Crystal record: Mo3Pd (Pm-3n)

Mo3Pd was modelled from Nb3Pd (Pm-3n) by replacing Nb by Mo.

r2SCAN: meta-GGA DFT (our DFT code), gave the structure
HSE06: hybrid DFT (our DFT code), at the r2SCAN geometry
PBEsol: plane-wave DFT (our DFT code), relaxed for itself
HSE12s+SOC: hybrid DFT (our DFT code), at the r2SCAN geometry

Computing times, on virtual CPUs of a shared AMD EPYC server
Method | k-points | One run
r2SCAN (our DFT code) | 8×8×8 | 41 s on 1 CPU
PBEsol (our DFT code) | 8×8×8 | 20 s on 1 CPU
mBEEF (VASP) | 8×8×8 | not given
rSCAN (GPAW) | 8×8×8 | not given
HSE06 (our DFT code) | 7×7×7 | 33 s on 8 CPUs
HSE12s+SOC (our DFT code) | 7×7×7 | 88 s on 16 CPUs
One run is the wall time to compute the 8-atom cell from scratch, at fixed geometry with those k-points, plus any analysis of its bands, orbitals and charges, which differs between methods.

HSE06 tends to make a metal's bands too wide and its moments too large, so a GGA is often nearer to measurement. HSE12s+SOC tends to make a metal's bands too wide and its moments too large, so a GGA is often nearer to measurement. HSE12s is a refit of the screened hybrid HSE06, with more exact exchange of half the range. The density of states is a broadened average over interpolated bands, and can be 20% or more from the value at the Fermi level itself.

data_Mo3Pd
_symmetry_space_group_name_H-M 'Pm-3n'
_symmetry_Int_Tables_number 223
_cell_length_a 4.972
_cell_length_b 4.972
_cell_length_c 4.972
_cell_angle_alpha 90
_cell_angle_beta 90
_cell_angle_gamma 90
loop_
_atom_site_label
_atom_site_fract_x
_atom_site_fract_y
_atom_site_fract_z
Mo1 0 0.5 0.25
Pd1 0 0 0

Property | Method and value
Formation energy (eV/atom) | r2SCAN gives 0.113, PBEsol gives 0.061
Volume per atom (Å³) | r2SCAN gives 15.37, PBEsol gives 15.09
Bulk modulus (GPa) | PBEsol gives 270
Density of states at E_F (states/eV per atom) | r2SCAN gives 0.96, HSE06 gives 0.69, PBEsol gives 0.97, HSE12s+SOC gives 0.73
Shear modulus (GPa) | PBEsol gives 89
Debye temperature from elasticity (K) | PBEsol gives 387
Highest phonon at Γ (cm⁻¹) | PBEsol gives 254

It has no band gap in r2SCAN, and the states at the Fermi level are mainly Mo d. It has none in HSE06 or HSE12s+SOC either.

At 0 K, PBEsol finds an imaginary vibration in a supercell of 64 atoms, which may only come from too few k-points. In r2SCAN it is unstable against its elements.